Tetragonal Zn4TeSe2O from first principles

This crystal was modelled from ZnTe (F-43m) by replacing 75% of the Te by Se in an ordered pattern, then replacing 33.3% of the Se by O in an ordered pattern.

Structure relaxed by PBE in the program VASP. Relaxed separately: the machine-learned potential MACE-MPA-0.

Computing times, on virtual CPUs of a shared server
Method | k-points | One run
PBE (VASP) | 7×7×7 | 2.5 min on 1 CPU
TPSS (VASP) | 7×7×7 | 3.3 min on 8 CPUs
MACE-MPA-0 | n/a | under 1 s on 1 CPU
One run is the wall time to compute the 8-atom cell from scratch, at fixed geometry with those k-points, plus any analysis of its bands, orbitals and charges, which differs between methods.

The crystal is tetragonal (P-42m). Its primitive cell in POSCAR format:
Zn4TeSe2O
1.0
0 0 5.5622
0 -5.5622 0
5.6002 0 0
Zn O Se Te
4 1 2 1
Direct
0.5377 0.4623 0.5211
0.9623 0.4623 0.9789
0.5377 0.0377 0.9789
0.9623 0.0377 0.5211
0.75 0.25 0.75
0.25 0.25 0.25
0.75 0.75 0.25
0.25 0.75 0.75

Zn has 1 O at 2.11, 2 Se at 2.50 and 1 Te at 2.60 Å.

At 0 K, PBE finds no imaginary vibration at the zone centre. Its PBE energy of mixing from Zn4TeSe3 and Zn4TeO3 in the P-43m structure is +56 meV/atom.

Formation energy (eV/atom): PBE gives −0.677, MACE-MPA-0 gives −0.752
Volume per atom (Å³): PBE gives 21.66, MACE-MPA-0 gives 21.26
Bulk modulus (GPa): PBE gives 62, MACE-MPA-0 gives 61
Shear modulus (GPa): PBE gives 26, MACE-MPA-0 gives 19
Debye temperature from elasticity (K): PBE gives 261, MACE-MPA-0 gives 226

It has no band gap in PBE.